Relaxed structures: Sn4S5TeSe2

In Sn4S5TeSe2, every Sn atom was replaced by Ti, Ge or Hf. Each began in the structure of Sn4S5TeSe2, and the atoms and the lattice relaxed within its symmetry.

Ti4S5TeSe2 (Cm), relaxed in PBEsol:
{"group": "Cm", "cell": {"a": 11.976, "b": 6.991, "c": 6.958, "beta": 123.32}, "sites": [["S", "2a", 0.3651, 0.5, 0.6041], ["S", "2a", 0.3747, 0, 0.6321], ["S", "2a", 0.3823, 0, 0.1461], ["S", "4b", 0.1195, 0.2547, 0.6222], ["Se", "4b", 0.1256, 0.2441, 0.1259], ["Te", "2a", 0.3893, 0.5, 0.1027], ["Ti", "2a", 0.111, 0.5, 0.8526], ["Ti", "2a", 0.1267, 0.5, 0.3807], ["Ti", "4b", 0.3803, 0.2395, 0.3928]]}

Ge4S5TeSe2 (Cm), relaxed in r2SCAN:
{"group": "Cm", "cell": {"a": 12.084, "b": 7.196, "c": 7.172, "beta": 123.46}, "sites": [["Ge", "2a", 0.3757, 0, 0.6193], ["Ge", "2a", 0.3857, 0, 0.1461], ["Ge", "4b", 0.1195, 0.258, 0.614], ["S", "2a", 0.1153, 0.5, 0.843], ["S", "2a", 0.1225, 0.5, 0.3765], ["S", "2a", 0.1352, 0, 0.3981], ["S", "4b", 0.3814, 0.2365, 0.3797], ["Se", "4b", 0.377, 0.253, 0.8696], ["Te", "2a", 0.1097, 0, 0.8905]]}

Hf4S5TeSe2 (Cm), relaxed in r2SCAN:
{"group": "Cm", "cell": {"a": 12.926, "b": 7.517, "c": 7.483, "beta": 124.19}, "sites": [["Hf", "2a", 0.3757, 0, 0.6181], ["Hf", "2a", 0.382, 0, 0.1336], ["Hf", "4b", 0.1225, 0.2556, 0.6143], ["S", "2a", 0.115, 0.5, 0.8444], ["S", "2a", 0.1198, 0.5, 0.3756], ["S", "2a", 0.1362, 0, 0.4036], ["S", "4b", 0.3838, 0.236, 0.3808], ["Se", "4b", 0.3729, 0.2497, 0.8715], ["Te", "2a", 0.1129, 0, 0.8915]]}

Ti4S5TeSe2 (Cm), held on the lattice of Sn4S5TeSe2, relaxed in r2SCAN:
{"group": "Cm", "cell": {"a": 13.059, "b": 7.615, "c": 7.577, "beta": 124.19}, "sites": [["S", "2a", 0.3653, 0.5, 0.5878], ["S", "2a", 0.3667, 0, 0.1614], ["S", "2a", 0.3916, 0, 0.6292], ["S", "4b", 0.1086, 0.2786, 0.6081], ["Se", "4b", 0.136, 0.2679, 0.153], ["Te", "2a", 0.3814, 0.5, 0.1314], ["Ti", "2a", 0.1111, 0.5, 0.8176], ["Ti", "2a", 0.157, 0.5, 0.4053], ["Ti", "4b", 0.3688, 0.2268, 0.3725]]}

Ti4S5TeSe2 (Cm), held on the lattice of Sn4S5TeSe2, relaxed in PBEsol:
{"group": "Cm", "cell": {"a": 12.908, "b": 7.537, "c": 7.502, "beta": 124.05}, "sites": [["S", "2a", 0.3628, 0.5, 0.5834], ["S", "2a", 0.3749, 0, "1/6"], ["S", "2a", 0.3895, 0, 0.6284], ["S", "4b", 0.1087, 0.2771, 0.6095], ["Se", "4b", 0.1346, 0.2668, 0.1481], ["Te", "2a", 0.3839, 0.5, 0.1324], ["Ti", "2a", 0.1095, 0.5, 0.8206], ["Ti", "2a", 0.1509, 0.5, 0.4003], ["Ti", "4b", 0.3709, 0.228, 0.3764]]}
